Crystal record: Ca2Ag2MnNi7 (Pm)

This crystal was built from CaAgCu4 (F-43m) by replacing 87.5% of the Cu by Ni in an ordered pattern, then replacing Cu by Mn.

Method
r2SCAN: meta-GGA DFT (our DFT code), gave the structure
HSE06: hybrid DFT (our DFT code), relaxed for itself

Computing times, on virtual CPUs of a shared AMD EPYC server
Method | k-points | One run
r2SCAN (our DFT code) | 7×7×5 | 3.7 min on 6 CPUs
r2SCAN (VASP) | 7×7×5 | not given
MS-PBEl (VASP) | 7×7×5 | not given
r2SCAN+rVV10 (our DFT code) | 7×7×5 | 3.1 min on 2 CPUs
HSE06 (our DFT code) | 7×7×5 | 4.5 min on 16 CPUs
One run is the wall time to compute the 12-atom cell from scratch, at fixed geometry with those k-points, plus any analysis of its bands, orbitals and charges, which differs between methods.

r2SCAN tends to overstate a metal's moments. The formation energy's elemental references include antiferromagnetic fcc Mn. HSE06 tends to make a metal's bands too wide and its moments too large, so a GGA is often nearer to measurement. The density of states is a broadened average over interpolated bands, and can be 20% or more from the value at the Fermi level itself. Bulk Ca2Ag2MnNi7 was computed with parallel spins. At its relaxed geometry under PBEsol, the lower of two antiparallel starts ends within 15 meV per magnetic atom, so the true order is left open. That test may not hold for r2SCAN, which finds much larger moments.

Structure
{"space_group": "Pm (No. 6)", "abc_angstrom": [4.941, 4.97, 6.999], "angles": [90, 90.55, 90], "sites": [["Ca", "1a", 0.0102, 0, 0.997], ["Ca", "1b", 0.4993, 0.5, 0.5069], ["Ni", "2c", 0.0032, 0.25, 0.3792], ["Ni", "2c", 0.4956, 0.2499, 0.8697], ["Ni", "1a", 0.7501, 0, 0.6252], ["Ni", "1b", 0.2476, 0.5, 0.1245], ["Ni", "1a", 0.248, 0, 0.6228], ["Mn", "1b", 0.7438, 0.5, 0.1232], ["Ag", "1a", 0.5027, 0, 0.2529], ["Ag", "1b", 0.0005, 0.5, 0.7496]]}

Stability
At 0 K, the machine-learned potential MACE-MPA-0 finds no imaginary vibration in a supercell of 48 atoms.

Properties
Formation energy (eV/atom): r2SCAN gives −0.032
Spin moment per atom (μB): r2SCAN gives 0.60, HSE06 gives 0.77
Volume per atom (Å³): r2SCAN gives 14.32
Density of states within 0.4 eV of E_F (states/eV per atom): r2SCAN gives 0.91, HSE06 gives 0.27

It has no band gap in r2SCAN, and the states at the Fermi level are mainly Ni d. It has none in HSE06 either. PBEsol in our DFT code disagrees on the spin moment per atom, giving 0.28 μB. OptB86b-vdW in the program VASP disagrees on the spin moment per atom, giving 0.30 μB.